Relaxed structures: Ga4N2AsSb

In Ga4N2AsSb, one Sb atom in 4 was replaced by P or Te. All runs used one cell of 32 atoms, in which the atoms and the lattice relaxed.

Ga4N2AsSb (P-4m2), relaxed in r2SCAN:
{"group": "P-4m2", "cell": {"a": 3.62, "c": 10.764}, "sites": [["As", "1b", 0.5, 0.5, 0], ["Ga", "2g", 0, 0.5, 0.1421], ["Ga", "2g", 0, 0.5, 0.6765], ["N", "2e", 0, 0, 0.2365], ["Sb", "1c", 0.5, 0.5, 0.5]]}

Ga4N2AsSb (P-4m2), relaxed in PBEsol:
{"group": "P-4m2", "cell": {"a": 3.608, "c": 10.767}, "sites": [["As", "1b", 0.5, 0.5, 0], ["Ga", "2g", 0, 0.5, 0.1426], ["Ga", "2g", 0, 0.5, 0.6767], ["N", "2e", 0, 0, 0.2366], ["Sb", "1c", 0.5, 0.5, 0.5]]}

Ga4N2AsSb (P-4m2), relaxed in r2SCAN+SOC:
{"group": "P-4m2", "cell": {"a": 3.622, "c": 10.748}, "sites": [["As", "1b", 0.5, 0.5, 0], ["Ga", "2g", 0, 0.5, 0.1422], ["Ga", "2g", 0, 0.5, 0.6761], ["N", "2e", 0, 0, 0.2366], ["Sb", "1c", 0.5, 0.5, 0.5]]}

Ga4N2AsSb (P-4m2), relaxed in HSE06:
{"group": "P-4m2", "cell": {"a": 3.618, "c": 10.773}, "sites": [["As", "1b", 0.5, 0.5, 0], ["Ga", "2g", 0, 0.5, 0.1428], ["Ga", "2g", 0, 0.5, 0.6765], ["N", "2e", 0, 0, 0.2368], ["Sb", "1c", 0.5, 0.5, 0.5]]}

P substituting for Sb in Ga4N2AsSb (P-4m2), 1 in 4, relaxed in r2SCAN:
{"group": "I-4m2", "cell": {"a": 7.24, "c": 20.937}, "sites": [["As", "2a", 0, 0, 0], ["As", "2b", 0, 0, 0.5], ["As", "4f", 0, 0.5, 0.5043], ["Ga", "8i", 0, 0.2442, 0.9252], ["Ga", "8i", 0, 0.2449, 0.6626], ["Ga", "8i", 0, 0.2545, 0.4291], ["Ga", "8i", 0, 0.2686, 0.1718], ["N", "16j", 0.2443, 0.255, 0.3791], ["P", "2c", 0, 0.5, 0.25], ["Sb", "2d", 0, 0.5, 0.75], ["Sb", "4e", 0, 0, 0.2487]]}

P substituting for Sb in Ga4N2AsSb (P-4m2), 1 in 4, relaxed in PBEsol:
{"group": "I-4m2", "cell": {"a": 7.217, "c": 20.954}, "sites": [["As", "2a", 0, 0, 0], ["As", "2b", 0, 0, 0.5], ["As", "4f", 0, 0.5, 0.5049], ["Ga", "8i", 0, 0.2436, 0.9247], ["Ga", "8i", 0, 0.2448, 0.6622], ["Ga", "8i", 0, 0.2552, 0.429], ["Ga", "8i", 0, 0.2692, 0.1715], ["N", "16j", 0.2442, 0.2556, 0.379], ["P", "2c", 0, 0.5, 0.25], ["Sb", "2d", 0, 0.5, 0.75], ["Sb", "4e", 0, 0, 0.2486]]}

P substituting for Sb in Ga4N2AsSb (P-4m2), 1 in 4, relaxed in r2SCAN+SOC:
{"group": "I-4m2", "cell": {"a": 7.241, "c": 20.935}, "sites": [["As", "2a", 0, 0, 0], ["As", "2b", 0, 0, 0.5], ["As", "4f", 0, 0.5, 0.5043], ["Ga", "8i", 0, 0.2442, 0.9252], ["Ga", "8i", 0, 0.245, 0.6626], ["Ga", "8i", 0, 0.2545, 0.4291], ["Ga", "8i", 0, 0.2686, 0.1717], ["N", "16j", 0.2443, 0.255, 0.3791], ["P", "2c", 0, 0.5, 0.25], ["Sb", "2d", 0, 0.5, 0.75], ["Sb", "4e", 0, 0, 0.2487]]}

P substituting for Sb in Ga4N2AsSb (P-4m2), 1 in 4, relaxed in HSE06:
{"group": "I-4m2", "cell": {"a": 7.235, "c": 20.979}, "sites": [["As", "2a", 0, 0, 0], ["As", "2b", 0, 0, 0.5], ["As", "4f", 0, 0.5, 0.5043], ["Ga", "8i", 0, 0.2442, 0.9249], ["Ga", "8i", 0, 0.245, 0.6623], ["Ga", "8i", 0, 0.2547, 0.4288], ["Ga", "8i", 0, 0.2685, 0.1716], ["N", "16j", 0.2444, 0.2549, 0.3789], ["P", "2c", 0, 0.5, 0.25], ["Sb", "2d", 0, 0.5, 0.75], ["Sb", "4e", 0, 0, 0.2487]]}

Te substituting for Sb in Ga4N2AsSb (P-4m2), 1 in 4, relaxed in r2SCAN:
{"group": "I-4m2", "cell": {"a": 7.296, "c": 21.295}, "sites": [["As", "2a", 0, 0, 0], ["As", "2b", 0, 0, 0.5], ["As", "4f", 0, 0.5, 0.5007], ["Ga", "8i", 0, 0.245, 0.1618], ["Ga", "8i", 0, 0.2471, 0.6625], ["Ga", "8i", 0, 0.2498, 0.9283], ["Ga", "8i", 0, 0.2501, 0.429], ["N", "16j", 0.2473, 0.2504, 0.3814], ["Sb", "2d", 0, 0.5, 0.75], ["Sb", "4e", 0, 0, 0.2482], ["Te", "2c", 0, 0.5, 0.25]]}

Te substituting for Sb in Ga4N2AsSb (P-4m2), 1 in 4, relaxed in PBEsol:
{"group": "I-4m2", "cell": {"a": 7.27, "c": 21.331}, "sites": [["As", "2a", 0, 0, 0], ["As", "2b", 0, 0, 0.5], ["As", "4f", 0, 0.5, 0.5007], ["Ga", "8i", 0, 0.2447, 0.1613], ["Ga", "8i", 0, 0.2473, 0.6623], ["Ga", "8i", 0, 0.2499, 0.928], ["Ga", "8i", 0, 0.25, 0.4289], ["N", "16j", 0.2473, 0.2501, 0.3815], ["Sb", "2d", 0, 0.5, 0.75], ["Sb", "4e", 0, 0, 0.2481], ["Te", "2c", 0, 0.5, 0.25]]}

Te substituting for Sb in Ga4N2AsSb (P-4m2), 1 in 4, relaxed in r2SCAN+SOC:
{"group": "I-4m2", "cell": {"a": 7.297, "c": 21.293}, "sites": [["As", "2a", 0, 0, 0], ["As", "2b", 0, 0, 0.5], ["As", "4f", 0, 0.5, 0.5007], ["Ga", "8i", 0, 0.2449, 0.1618], ["Ga", "8i", 0, 0.2472, 0.6625], ["Ga", "8i", 0, 0.2499, 0.9283], ["Ga", "8i", 0, 0.2501, 0.429], ["N", "16j", 0.2474, 0.2504, 0.3814], ["Sb", "2d", 0, 0.5, 0.75], ["Sb", "4e", 0, 0, 0.2482], ["Te", "2c", 0, 0.5, 0.25]]}

Te substituting for Sb in Ga4N2AsSb (P-4m2), 1 in 4, relaxed in HSE06:
{"group": "I-4m2", "cell": {"a": 7.292, "c": 21.323}, "sites": [["As", "2a", 0, 0, 0], ["As", "2b", 0, 0, 0.5], ["As", "4f", 0, 0.5, 0.5008], ["Ga", "8i", 0, 0.2452, 0.1618], ["Ga", "8i", 0, 0.2469, 0.6623], ["Ga", "8i", 0, 0.2497, 0.9279], ["Ga", "8i", 0, 0.2503, 0.4287], ["N", "16j", 0.2473, 0.2506, 0.3812], ["Sb", "2d", 0, 0.5, 0.75], ["Sb", "4e", 0, 0, 0.2481], ["Te", "2c", 0, 0.5, 0.25]]}
